Relaxed structures: V2H

Biaxial strain was applied to V2H in the (001) plane. Positive strain is tensile. The atoms and the rest of the lattice relaxed, so that the only stress is the imposed one.

V2H (I41/amd), -1% biaxial strain in the (001) plane, relaxed in r2SCAN (VASP):
{"group": "I4_1/amd", "origin": 2, "cell": {"a": 5.795, "c": 6.712}, "sites": [["H", "8d", 0, 0, 0.5], ["V", "16h", 0, 0.0021, 0.2319]]}

V2H (I41/amd), -1% biaxial strain in the (001) plane, relaxed in PBEsol (Quantum ESPRESSO):
{"group": "I4_1/amd", "origin": 2, "cell": {"a": 5.749, "c": 6.655}, "sites": [["H", "8d", 0, 0, 0.5], ["V", "16h", 0, 0.0023, 0.2309]]}

V2H (I41/amd), -2% biaxial strain in the (001) plane, relaxed in r2SCAN (VASP):
{"group": "I4_1/amd", "origin": 2, "cell": {"a": 5.736, "c": 6.758}, "sites": [["H", "8d", 0, 0, 0.5], ["V", "16h", 0, 0.0024, 0.232]]}

V2H (I41/amd), -2% biaxial strain in the (001) plane, relaxed in PBEsol (Quantum ESPRESSO):
{"group": "I4_1/amd", "origin": 2, "cell": {"a": 5.691, "c": 6.701}, "sites": [["H", "8d", 0, 0, 0.5], ["V", "16h", 0, 0.0026, 0.2308]]}

V2H (I41/amd), -3% biaxial strain in the (001) plane, relaxed in r2SCAN (VASP):
{"group": "I4_1/amd", "origin": 2, "cell": {"a": 5.678, "c": 6.812}, "sites": [["H", "8d", 0, 0, 0.5], ["V", "16h", 0, 0.0026, 0.232]]}

V2H (I41/amd), -3% biaxial strain in the (001) plane, relaxed in PBEsol (Quantum ESPRESSO):
{"group": "I4_1/amd", "origin": 2, "cell": {"a": 5.633, "c": 6.751}, "sites": [["H", "8d", 0, 0, 0.5], ["V", "16h", 0, 0.003, 0.2306]]}

V2H (I41/amd), -3% biaxial strain in the (001) plane, other dimensions held, relaxed in r2SCAN (VASP):
{"group": "I4_1/amd", "origin": 2, "cell": {"a": 5.678, "c": 6.668}, "sites": [["H", "8d", 0, 0, 0.5], ["V", "16h", 0, 0.0026, 0.2319]]}

V2H (I41/amd), -3% biaxial strain in the (001) plane, other dimensions held, relaxed in PBEsol (Quantum ESPRESSO):
{"group": "I4_1/amd", "origin": 2, "cell": {"a": 5.633, "c": 6.615}, "sites": [["H", "8d", 0, 0, 0.5], ["V", "16h", 0, 0.0028, 0.2307]]}
